Relaxed structures: Cu2CdSnTe4

Biaxial strain was applied to Cu2CdSnTe4 in the (110) plane. Positive strain is tensile. The atoms and the rest of the lattice relaxed, so that the only stress is the imposed one.

Cu2CdSnTe4 (I-42m), relaxed in BEEF-vdW (VASP):
{"group": "I-42m", "cell": {"a": 6.383, "c": 12.593}, "sites": [["Cd", "2a", 0, 0, 0], ["Cu", "4d", 0, 0.5, 0.25], ["Sn", "2b", 0, 0, 0.5], ["Te", "8i", 0.2474, 0.2474, 0.3583]]}

Cu2CdSnTe4 (I-42m), -2.4% biaxial strain in the (110) plane, relaxed in r2SCAN (VASP):
{"group": "Fmm2", "cell": {"a": 8.634, "b": 9.028, "c": 12.079}, "sites": [["Cd", "4a", 0, 0, 0.0021], ["Cu", "8b", 0.25, 0.25, 0.2529], ["Sn", "4a", 0, 0, 0.5013], ["Te", "8c", 0, 0.2474, 0.6402], ["Te", "8d", 0.248, 0, 0.3552]]}

Cu2CdSnTe4 (I-42m), -2.4% biaxial strain in the (110) plane, relaxed in PBEsol (GPAW):
{"group": "Fmm2", "cell": {"a": 8.54, "b": 8.944, "c": 11.965}, "sites": [["Cd", "4a", 0, 0, 0.998], ["Cu", "8b", 0.25, 0.25, 0.2468], ["Sn", "4a", 0, 0, 0.4984], ["Te", "8c", 0, 0.2496, 0.3592], ["Te", "8d", 0.2498, 0, 0.6459]]}

Cu2CdSnTe4 (I-42m), -2.4% biaxial strain in the (110) plane, relaxed in BEEF-vdW (VASP):
{"group": "Fmm2", "cell": {"a": 8.81, "b": 9.211, "c": 12.292}, "sites": [["Cd", "4a", 0, 0, 0.998], ["Cu", "8b", 0.25, 0.25, 0.2471], ["Sn", "4a", 0, 0, 0.4987], ["Te", "8c", 0, 0.2474, 0.3599], ["Te", "8d", 0.2477, 0, 0.6447]]}

Cu2CdSnTe4 (I-42m), -1.2% biaxial strain in the (110) plane, relaxed in r2SCAN (VASP):
{"group": "Fmm2", "cell": {"a": 8.74, "b": 8.931, "c": 12.227}, "sites": [["Cd", "4a", 0, 0, 0.001], ["Cu", "8b", 0.25, 0.25, 0.2513], ["Sn", "4a", 0, 0, 0.5006], ["Te", "8c", 0, 0.2474, 0.6411], ["Te", "8d", 0.2477, 0, 0.3568]]}

Cu2CdSnTe4 (I-42m), -1.2% biaxial strain in the (110) plane, relaxed in PBEsol (GPAW):
{"group": "Fmm2", "cell": {"a": 8.645, "b": 8.845, "c": 12.112}, "sites": [["Cd", "4a", 0, 0, 0.001], ["Cu", "8b", 0.25, 0.25, 0.2516], ["Sn", "4a", 0, 0, 0.5008], ["Te", "8c", 0, 0.2496, 0.6418], ["Te", "8d", 0.2497, 0, 0.3557]]}

Cu2CdSnTe4 (I-42m), -1.2% biaxial strain in the (110) plane, relaxed in BEEF-vdW (VASP):
{"group": "Fmm2", "cell": {"a": 8.919, "b": 9.118, "c": 12.443}, "sites": [["Cd", "4a", 0, 0, 0.999], ["Cu", "8b", 0.25, 0.25, 0.2485], ["Sn", "4a", 0, 0, 0.4994], ["Te", "8c", 0, 0.2473, 0.3591], ["Te", "8d", 0.2476, 0, 0.6431]]}

Cu2CdSnTe4 (I-42m), +1.2% biaxial strain in the (110) plane, relaxed in r2SCAN (VASP):
{"group": "Fmm2", "cell": {"a": 8.765, "b": 8.952, "c": 12.524}, "sites": [["Cd", "4a", 0, 0, 0.9991], ["Cu", "8b", 0.25, 0.25, 0.2488], ["Sn", "4a", 0, 0, 0.4995], ["Te", "8c", 0, 0.2471, 0.3595], ["Te", "8d", 0.2475, 0, 0.6424]]}

Cu2CdSnTe4 (I-42m), +1.2% biaxial strain in the (110) plane, relaxed in PBEsol (GPAW):
{"group": "Fmm2", "cell": {"a": 8.66, "b": 8.855, "c": 12.406}, "sites": [["Cd", "4a", 0, 0, 0.9992], ["Cu", "8b", 0.25, 0.25, 0.2486], ["Sn", "4a", 0, 0, 0.4993], ["Te", "8c", 0, 0.2495, 0.3586], ["Te", "8d", 0.2496, 0, 0.6436]]}

Cu2CdSnTe4 (I-42m), +1.2% biaxial strain in the (110) plane, relaxed in BEEF-vdW (VASP):
{"group": "Fmm2", "cell": {"a": 8.944, "b": 9.135, "c": 12.745}, "sites": [["Cd", "4a", 0, 0, 0.0009], ["Cu", "8b", 0.25, 0.25, 0.2512], ["Sn", "4a", 0, 0, 0.5005], ["Te", "8c", 0, 0.2471, 0.6404], ["Te", "8d", 0.2474, 0, 0.3577]]}

Cu2CdSnTe4 (I-42m), +2.4% biaxial strain in the (110) plane, relaxed in r2SCAN (VASP):
{"group": "Fmm2", "cell": {"a": 8.69, "b": 9.058, "c": 12.673}, "sites": [["Cd", "4a", 0, 0, 0.0018], ["Cu", "8b", 0.25, 0.25, 0.2522], ["Sn", "4a", 0, 0, 0.501], ["Te", "8c", 0, 0.2469, 0.6393], ["Te", "8d", 0.2477, 0, 0.3571]]}

Cu2CdSnTe4 (I-42m), +2.4% biaxial strain in the (110) plane, relaxed in PBEsol (GPAW):
{"group": "Fmm2", "cell": {"a": 8.581, "b": 8.96, "c": 12.553}, "sites": [["Cd", "4a", 0, 0, 0.9983], ["Cu", "8b", 0.25, 0.25, 0.2475], ["Sn", "4a", 0, 0, 0.4987], ["Te", "8c", 0, 0.2493, 0.3597], ["Te", "8d", 0.2496, 0, 0.6442]]}

Cu2CdSnTe4 (I-42m), +2.4% biaxial strain in the (110) plane, relaxed in BEEF-vdW (VASP):
{"group": "Fmm2", "cell": {"a": 8.871, "b": 9.244, "c": 12.896}, "sites": [["Cd", "4a", 0, 0, 0.9984], ["Cu", "8b", 0.25, 0.25, 0.2479], ["Sn", "4a", 0, 0, 0.499], ["Te", "8c", 0, 0.2469, 0.3608], ["Te", "8d", 0.2474, 0, 0.6427]]}

Cu2CdSnTe4 (I-42m), +2.4% biaxial strain in the (110) plane, other dimensions held, relaxed in r2SCAN (VASP):
{"group": "Fmm2", "cell": {"a": 8.846, "b": 9.058, "c": 12.673}, "sites": [["Cd", "4a", 0, 0, 0.0009], ["Cu", "8b", 0.25, 0.25, 0.2512], ["Sn", "4a", 0, 0, 0.5006], ["Te", "8c", 0, 0.2467, 0.6401], ["Te", "8d", 0.247, 0, 0.3579]]}

Cu2CdSnTe4 (I-42m), +2.4% biaxial strain in the (110) plane, other dimensions held, relaxed in PBEsol (GPAW):
{"group": "Fmm2", "cell": {"a": 8.75, "b": 8.96, "c": 12.553}, "sites": [["Cd", "4a", 0, 0, 0.9992], ["Cu", "8b", 0.25, 0.25, 0.2487], ["Sn", "4a", 0, 0, 0.4993], ["Te", "8c", 0, 0.2491, 0.3587], ["Te", "8d", 0.2491, 0, 0.6433]]}

Cu2CdSnTe4 (I-42m), +2.4% biaxial strain in the (110) plane, other dimensions held, relaxed in BEEF-vdW (VASP):
{"group": "Fmm2", "cell": {"a": 9.027, "b": 9.244, "c": 12.896}, "sites": [["Cd", "4a", 0, 0, 0.9991], ["Cu", "8b", 0.25, 0.25, 0.2489], ["Sn", "4a", 0, 0, 0.4994], ["Te", "8c", 0, 0.2467, 0.36], ["Te", "8d", 0.2469, 0, 0.6418]]}
